Trigonal MgCdScN from first principles

MgCdScN was built from Mg2InN (R-3m) by replacing In by Sc, then making a 1 + 1 superlattice of Mg and Cd (11-20) planes (on the ordered crystal's own axes), then rearranging the Cd and Mg atoms into a pattern of space group Cm.

r2SCAN: meta-GGA DFT (our DFT code), gave the structure
HSE06: hybrid DFT (our DFT code), at the r2SCAN geometry
PBEsol: plane-wave DFT (our DFT code), relaxed for itself

Computing times, on virtual CPUs of a shared AMD EPYC server
Method | k-points | One run
r2SCAN (our DFT code) | 5×5×5 | 2 min on 1 CPU
r2SCAN (GPAW) | 5×5×5 | not given
PBEsol (our DFT code) | 5×5×5 | 2.7 min on 1 CPU
r2SCAN+rVV10 (VASP) | 5×5×5 | not given
HSE06 (our DFT code) | 5×5×5 | 3.4 min on 8 CPUs
HISS (our DFT code) | 5×5×5 | 86 s on 8 CPUs
One run is the wall time to compute the 16-atom cell from scratch, at fixed geometry with those k-points, plus any analysis of its bands, orbitals and charges, which differs between methods.

An atom moved by 2.2 Å as the cell relaxed, so its bonds may not be those that it was built with. HSE06 tends to make a metal's bands too wide and its moments too large, so a GGA is often nearer to measurement. The density of states is a broadened average over interpolated bands, and can be 20% or more from the value at the Fermi level itself.

data_MgCdScN
_symmetry_space_group_name_H-M 'R3m'
_symmetry_Int_Tables_number 160
_cell_length_a 6.444
_cell_length_b 6.444
_cell_length_c 23.095
_cell_angle_alpha 90
_cell_angle_beta 90
_cell_angle_gamma 120
loop_
_atom_site_label
_atom_site_fract_x
_atom_site_fract_y
_atom_site_fract_z
N1 0 0 0.0956
N2 0.1609 0.3219 0.3324
Cd1 0.0052 0.5026 0.2671
Mg1 0 0 0.2835
Mg2 0.1741 0.3482 0.0451
Cd2 0 0 0.7206
Sc1 0.3166 0.1583 0.1554
Sc2 0 0 0.5003

At 0 K, PBEsol finds no imaginary vibration at the zone centre.

Formation energy (eV/atom): r2SCAN gives −0.228, PBEsol gives −0.197
Volume per atom (Å³): r2SCAN gives 17.30, PBEsol gives 16.89
Bulk modulus (GPa): PBEsol gives 72
Density of states within 0.4 eV of E_F (states/eV per atom): r2SCAN gives 0.51, HSE06 gives 0.37, PBEsol gives 0.58
Shear modulus (GPa): PBEsol gives 29

It has no band gap in r2SCAN, and the states at the Fermi level are mainly Sc d. It has none in HSE06 or HISS either. GAM in the program VASP disagrees on the formation energy, giving 0.183 eV/atom.